Relaxed structures: Al2SeS

In a sheet of Al2SeS, a fraction x of the Al atoms was replaced by Ga. Every composition used one cell of 12 atoms with 6 of these sites, and the atoms and the in-plane lattice relaxed.

A sheet of Al4Ga2Se3S3, relaxed in PBE:
12
Lattice="5.5463 -3.2022 0 0 6.4044 0 0 0 17.7789" pbc="T T F"
Se 5.517 -1.066 6.503
Se 3.713 2.16 6.503
Se 1.863 5.311 6.503
Al 1.849 1.067 7.583
Al 0 4.27 7.697
Ga 3.698 -2.135 7.847
Ga 1.849 1.067 10.114
Al 0 4.27 10.282
Al 3.698 -2.135 10.371
S 0.004 2.139 11.277
S 3.699 2.129 11.277
S 1.843 5.339 11.277

A sheet of AlGaSeS, relaxed in PBE:
12
Lattice="5.5586 -3.2093 0 0 6.4186 0 0 0 17.7546" pbc="T T F"
Se 1.885 -1.051 6.501
Se 0 2.103 6.501
Se 3.674 2.158 6.501
Al 0 4.279 7.532
Ga 3.706 -2.14 7.802
Ga 1.853 1.07 7.802
Ga 0 4.279 10.064
Al 3.706 -2.14 10.318
Al 1.853 1.07 10.318
S 0 2.14 11.248
S 3.706 2.139 11.248
S 1.852 5.348 11.248

A sheet of AlGa5Se3S3, relaxed in PBE:
12
Lattice="5.5749 -3.2187 0 0 6.4374 0 0 0 17.7062" pbc="T T F"
Se 1.87 -1.066 6.49
Se 0 2.132 6.49
Se 3.705 2.153 6.49
Al 0 4.292 7.598
Ga 3.717 -2.146 7.744
Ga 1.858 1.073 7.744
Ga 0 4.292 10.114
Ga 3.717 -2.146 10.217
Ga 1.858 1.073 10.217
S 3.724 2.141 11.228
S 0 2.155 11.228
S 1.851 5.36 11.228
